Relaxed structures: InGaAsSb

In InGaAsSb, one Ga atom in 7 was replaced by Be, Ge or Cd. All runs used one cell of 28 atoms, in which the atoms and the lattice relaxed.

Be substituting for Ga in InGaAsSb (R3m), 1 in 7, relaxed in LDA:
{"group": "R3", "cell": {"a": 11.092, "c": 21.234}, "sites": [["As", "3a", 0, 0, 0.2013], ["As", "9b", 0.048, 0.8103, 0.8674], ["As", "9b", 0.1538, 0.4431, 0.2032], ["Be", "3a", 0, 0, 0.5651], ["Ga", "9b", 0.053, 0.81, 0.2321], ["Ga", "9b", 0.1394, 0.4236, 0.5664], ["In", "3a", 0, 0, 0.0794], ["In", "9b", 0.0445, 0.8144, 0.7451], ["In", "9b", 0.1427, 0.4299, 0.0815], ["Sb", "3a", 0, 0, 0.6801], ["Sb", "9b", 0.0462, 0.8087, 0.3557], ["Sb", "9b", 0.1418, 0.4266, 0.69]]}

Ge substituting for Ga in InGaAsSb (R3m), 1 in 7, relaxed in LDA:
{"group": "R3", "cell": {"a": 11.354, "c": 21.015}, "sites": [["As", "3a", 0, 0, 0.0844], ["As", "9b", 0.0496, 0.2451, 0.7504], ["As", "9b", 0.1421, 0.712, 0.0851], ["Ga", "9b", 0.0447, 0.2348, 0.3861], ["Ga", "9b", 0.1424, 0.7112, 0.7192], ["Ge", "3a", 0, 0, 0.7212], ["In", "3a", 0, 0, 0.208], ["In", "9b", 0.0481, 0.2386, 0.8743], ["In", "9b", 0.1417, 0.7147, 0.2091], ["Sb", "3a", 0, 0, 0.5952], ["Sb", "9b", 0.0466, 0.2372, 0.2616], ["Sb", "9b", 0.1439, 0.7143, 0.5946]]}

Cd substituting for Ga in InGaAsSb (R3m), 1 in 7, relaxed in LDA:
{"group": "R3", "cell": {"a": 11.226, "c": 21.36}, "sites": [["As", "3a", 0, 0, 0.9151], ["As", "9b", 0.0434, 0.8049, 0.5828], ["As", "9b", 0.1339, 0.4169, 0.9141], ["Cd", "3a", 0, 0, 0.2778], ["Ga", "9b", 0.0487, 0.8128, 0.948], ["Ga", "9b", 0.1397, 0.4311, 0.2794], ["In", "3a", 0, 0, 0.7929], ["In", "9b", 0.046, 0.8094, 0.4613], ["In", "9b", 0.1393, 0.4224, 0.7931], ["Sb", "3a", 0, 0, 0.4064], ["Sb", "9b", 0.0486, 0.8115, 0.0716], ["Sb", "9b", 0.1461, 0.4276, 0.4025]]}
